Relaxed structures: GaAs

In GaAs, a fraction x of the As atoms was replaced by P. Every composition used one cell of 8 atoms with 4 of these sites, and the atoms and the lattice relaxed.

GaAs (F-43m), relaxed in LDA (GPAW):
{"group": "F-43m", "cell": {"a": 5.632}, "sites": [["As", "4c", 0.25, 0.25, 0.25], ["Ga", "4a", 0, 0, 0]]}

Ga2AsP (P-4m2), relaxed in PBEsol (VASP):
{"group": "P-4m2", "cell": {"a": 3.92, "c": 5.551}, "sites": [["As", "1a", 0, 0, 0], ["Ga", "2g", 0, 0.5, 0.2591], ["P", "1c", 0.5, 0.5, 0.5]]}

Ga2AsP (P-4m2), relaxed in LDA (GPAW):
{"group": "P-4m2", "cell": {"a": 3.91, "c": 5.534}, "sites": [["As", "1a", 0, 0, 0], ["Ga", "2g", 0, 0.5, 0.2581], ["P", "1c", 0.5, 0.5, 0.5]]}

Ga4AsP3 (P-43m), relaxed in PBEsol (VASP):
{"group": "P-43m", "cell": {"a": 5.491}, "sites": [["As", "1b", 0.5, 0.5, 0.5], ["Ga", "4e", 0.2455, 0.2455, 0.2455], ["P", "3d", 0, 0, 0.5]]}

Ga4AsP3 (P-43m), relaxed in LDA (GPAW):
{"group": "P-43m", "cell": {"a": 5.483}, "sites": [["As", "1b", 0.5, 0.5, 0.5], ["Ga", "4e", 0.246, 0.246, 0.246], ["P", "3d", 0, 0, 0.5]]}
